Relaxed structures: CoNi3Si8

In CoNi3Si8, one Ni atom in 6 (site 2 of 2) was replaced by Fe, Cu or Zn. All runs used one cell of 24 atoms, in which the atoms and the lattice relaxed.

CoNi3Si8 (Pmmm), relaxed in LDA (VASP):
{"group": "Pmmm", "cell": {"a": 3.767, "b": 5.327, "c": 7.531}, "sites": [["Co", "1h", 0.5, 0.5, 0.5], ["Ni", "1f", 0.5, 0.5, 0], ["Ni", "2q", 0, 0, 0.2482], ["Si", "2m", 0, 0.2512, 0], ["Si", "2n", 0, 0.2528, 0.5], ["Si", "4v", 0.5, 0.2517, 0.2533]]}

CoNi3Si8 (Pmmm), relaxed in LAK (VASP):
{"group": "Pmmm", "cell": {"a": 3.808, "b": 5.385, "c": 7.603}, "sites": [["Co", "1h", 0.5, 0.5, 0.5], ["Ni", "1f", 0.5, 0.5, 0], ["Ni", "2q", 0, 0, 0.2482], ["Si", "2m", 0, 0.2517, 0], ["Si", "2n", 0, 0.2532, 0.5], ["Si", "4v", 0.5, 0.2515, 0.2534]]}

Fe substituting for Ni (site 2 of 2) in CoNi3Si8 (Pmmm), 1 in 6, relaxed in LDA (VASP):
{"group": "Fmmm", "cell": {"a": 7.496, "b": 10.638, "c": 15.068}, "sites": [["Co", "8i", 0, 0, 0.2476], ["Fe", "4b", 0, 0, 0.5], ["Ni", "4a", 0, 0, 0], ["Ni", "16j", 0.25, 0.25, 0.1253], ["Si", "16k", 0.25, 0.1233, 0.25], ["Si", "16m", 0, 0.121, 0.3743], ["Si", "16m", 0, 0.1246, 0.1251], ["Si", "16o", 0.2465, 0.1245, 0.5]]}

Fe substituting for Ni (site 2 of 2) in CoNi3Si8 (Pmmm), 1 in 6, relaxed in LAK (VASP):
{"group": "Fmmm", "cell": {"a": 7.589, "b": 10.753, "c": 15.225}, "sites": [["Co", "8i", 0, 0, 0.2476], ["Fe", "4b", 0, 0, 0.5], ["Ni", "4a", 0, 0, 0], ["Ni", "16j", 0.25, 0.25, 0.1253], ["Si", "16k", 0.25, 0.1229, 0.25], ["Si", "16m", 0, 0.1207, 0.3742], ["Si", "16m", 0, 0.1245, 0.1252], ["Si", "16o", 0.2464, 0.1244, 0.5]]}

Cu substituting for Ni (site 2 of 2) in CoNi3Si8 (Pmmm), 1 in 6, relaxed in LDA (VASP):
{"group": "Fmmm", "cell": {"a": 7.606, "b": 10.687, "c": 15.126}, "sites": [["Co", "8i", 0, 0, 0.2503], ["Cu", "4b", 0, 0, 0.5], ["Ni", "4a", 0, 0, 0], ["Ni", "16j", 0.25, 0.25, 0.1245], ["Si", "16k", 0.25, 0.1229, 0.25], ["Si", "16m", 0, 0.1241, 0.1272], ["Si", "16m", 0, 0.1269, 0.3712], ["Si", "16o", 0.2455, 0.1254, 0]]}

Cu substituting for Ni (site 2 of 2) in CoNi3Si8 (Pmmm), 1 in 6, relaxed in LAK (VASP):
{"group": "Fmmm", "cell": {"a": 7.694, "b": 10.77, "c": 15.3}, "sites": [["Co", "8i", 0, 0, 0.2502], ["Cu", "4b", 0, 0, 0.5], ["Ni", "4a", 0, 0, 0], ["Ni", "16j", 0.25, 0.25, 0.1245], ["Si", "16k", 0.25, 0.1228, 0.25], ["Si", "16m", 0, 0.1242, 0.1272], ["Si", "16m", 0, 0.1269, 0.371], ["Si", "16o", 0.2454, 0.1253, 0]]}

Zn substituting for Ni (site 2 of 2) in CoNi3Si8 (Pmmm), 1 in 6, relaxed in LDA (VASP):
{"group": "Fmmm", "cell": {"a": 7.666, "b": 10.76, "c": 15.205}, "sites": [["Co", "8i", 0, 0, 0.2492], ["Ni", "4a", 0, 0, 0], ["Ni", "16j", 0.25, 0.25, 0.1256], ["Si", "16k", 0.25, 0.1219, 0.25], ["Si", "16m", 0, 0.124, 0.1274], ["Si", "16m", 0, 0.1296, 0.3677], ["Si", "16o", 0.2391, 0.1278, 0], ["Zn", "4b", 0, 0, 0.5]]}

Zn substituting for Ni (site 2 of 2) in CoNi3Si8 (Pmmm), 1 in 6, relaxed in LAK (VASP):
{"group": "Fmmm", "cell": {"a": 7.754, "b": 10.849, "c": 15.398}, "sites": [["Co", "8i", 0, 0, 0.2488], ["Ni", "4a", 0, 0, 0], ["Ni", "16j", 0.25, 0.25, 0.1254], ["Si", "16k", 0.25, 0.1218, 0.25], ["Si", "16m", 0, 0.1241, 0.1271], ["Si", "16m", 0, 0.1293, 0.3672], ["Si", "16o", 0.2385, 0.1279, 0], ["Zn", "4b", 0, 0, 0.5]]}
